Relaxed structures: Mg5Ge

In Mg5Ge, one Mg atom in 20 (next to 3 Ge and 9 Mg) was replaced by Zn, Cd or In. All runs used one cell of 24 atoms, in which the atoms and the lattice relaxed.

Zn substituting for Mg (next to 3 Ge and 9 Mg) in Mg5Ge (R32), 1 in 20, relaxed in PBE (VASP):
{"group": "R3", "cell": {"a": 10.847, "c": 14.967}, "sites": [["Ge", "3a", 0, 0, 0.9956], ["Ge", "9b", 0.0184, 0.511, 0.0003], ["Mg", "3a", 0, 0, 0.3359], ["Mg", "9b", 0.0004, 0.1649, 0.1645], ["Mg", "9b", 0.0016, 0.4954, 0.6658], ["Mg", "9b", 0.0042, 0.669, 0.1667], ["Mg", "9b", 0.01, 0.5106, 0.3335], ["Mg", "9b", 0.1688, 0.005, 0.508], ["Mg", "9b", 0.1699, 0.0103, 0.8278], ["Zn", "3a", 0, 0, 0.669]]}

Cd substituting for Mg (next to 3 Ge and 9 Mg) in Mg5Ge (R32), 1 in 20, relaxed in PBE (VASP):
{"group": "R3", "cell": {"a": 10.918, "c": 14.991}, "sites": [["Cd", "3a", 0, 0, 0.668], ["Ge", "3a", 0, 0, 0.998], ["Ge", "9b", 0.0231, 0.5162, 0.9999], ["Mg", "3a", 0, 0, 0.3352], ["Mg", "9b", 0.0017, 0.1654, 0.1648], ["Mg", "9b", 0.0022, 0.5058, 0.3334], ["Mg", "9b", 0.004, 0.6683, 0.1666], ["Mg", "9b", 0.1617, 0.3338, 0.9994], ["Mg", "9b", 0.1658, 0.4957, 0.172], ["Mg", "9b", 0.1702, 0.0074, 0.8301]]}

In substituting for Mg (next to 3 Ge and 9 Mg) in Mg5Ge (R32), 1 in 20, relaxed in PBE (VASP):
{"group": "R3", "cell": {"a": 10.905, "c": 15.13}, "sites": [["Ge", "3a", 0, 0, 0.0017], ["Ge", "9b", 0.0241, 0.5162, 0.9979], ["In", "3a", 0, 0, 0.6682], ["Mg", "3a", 0, 0, 0.3358], ["Mg", "9b", 0.0015, 0.5043, 0.3335], ["Mg", "9b", 0.0016, 0.1652, 0.1652], ["Mg", "9b", 0.0034, 0.6668, 0.1661], ["Mg", "9b", 0.1633, 0.3347, 0.9995], ["Mg", "9b", 0.1647, 0.4955, 0.1708], ["Mg", "9b", 0.1693, 0.4972, 0.4985]]}
